Computed properties of ScVAlAs (Pmn21)

The starting structure is that of TiSi (Pnma), with Si replaced by equal parts of Al and As and Ti replaced by equal parts of Sc and V in one ordered arrangement.

GPAW relaxed the cell in PBEsol, with GPAW's PBE PAW data sets, plane waves to 500 eV, Gaussian smearing of 0.02 eV. A copy was also relaxed with the machine-learned potential MACE-MPA-0.

Computing times, on virtual CPUs of a shared server
Method | k-points | One run
PBEsol (GPAW) | 7×4×5 | 3 min on 8 CPUs
MACE-MPA-0 | n/a | under 1 s on 1 CPU
One run is the wall time to compute the 8-atom cell from scratch, at fixed geometry with those k-points, plus any analysis of its bands, orbitals and charges, which differs between methods.

The crystal is orthorhombic (Pmn21). Its primitive cell in POSCAR format:
ScVAlAs
1.0
3.7372 0 0
0 6.7234 0
0 0 5.1867
Al Sc V As
2 2 2 2
Direct
0.5 0.3207 0.1524
0 0.6793 0.6524
0 0.0774 0.3709
0.5 0.9226 0.8709
0.5 0.4228 0.6232
0 0.5772 0.1232
0 0.2238 0.8535
0.5 0.7762 0.3535

Property | Method and value
Formation energy (eV/atom) | PBEsol gives −0.486, MACE-MPA-0 gives −0.452
Volume per atom (Å³) | PBEsol gives 16.29, MACE-MPA-0 gives 16.70
Bulk modulus (GPa) | MACE-MPA-0 gives 104
Highest TO phonon at Γ (cm⁻¹) | MACE-MPA-0 gives 321

It has no band gap in PBEsol.

At 0 K, PBEsol in the program VASP finds no imaginary vibration at the zone centre.